Relaxed structures: Te2Se

The crystal structure of Te2Se was changed from R3m to Cmcm or Pnnm. The composition was held, and the atoms and the lattice relaxed within each structure's symmetry.

Te2Se (R3m), relaxed in rev-vdW-DF2 (Quantum ESPRESSO):
{"group": "R3m", "cell": {"a": 4.09, "c": 19.166}, "sites": [["Se", "3a", 0, 0, 0.5139], ["Te", "3a", 0, 0, 0.7619], ["Te", "3a", 0, 0, 0.9964]]}

Te2Se (Cmcm), unstable to distortion according to a learned potential, relaxed in r2SCAN+D3(BJ) (VASP):
{"group": "Cmcm", "cell": {"a": 5.786, "b": 8.118, "c": 8.002}, "sites": [["Se", "4c", 0, 0.2411, 0.25], ["Te", "4a", 0, 0, 0], ["Te", "4c", 0, 0.2716, 0.75]]}

Te2Se (Cmcm), unstable to distortion according to a learned potential, relaxed in rev-vdW-DF2 (Quantum ESPRESSO):
{"group": "Cmcm", "cell": {"a": 5.838, "b": 8.004, "c": 8.062}, "sites": [["Se", "4c", 0, 0.2465, 0.25], ["Te", "4a", 0, 0, 0], ["Te", "4c", 0, 0.2786, 0.75]]}

Te2Se (Pnnm), unstable to distortion according to a learned potential, relaxed in r2SCAN+D3(BJ) (VASP):
{"group": "Pnnm", "cell": {"a": 5.055, "b": 9.855, "c": 3.979}, "sites": [["Se", "2a", 0, 0, 0], ["Te", "4g", 0.1637, 0.3889, 0]]}

Te2Se (Pnnm), unstable to distortion according to a learned potential, relaxed in rev-vdW-DF2 (Quantum ESPRESSO):
{"group": "Pnnm", "cell": {"a": 5.038, "b": 9.737, "c": 4.0}, "sites": [["Se", "2a", 0, 0, 0], ["Te", "4g", 0.1616, 0.3833, 0]]}
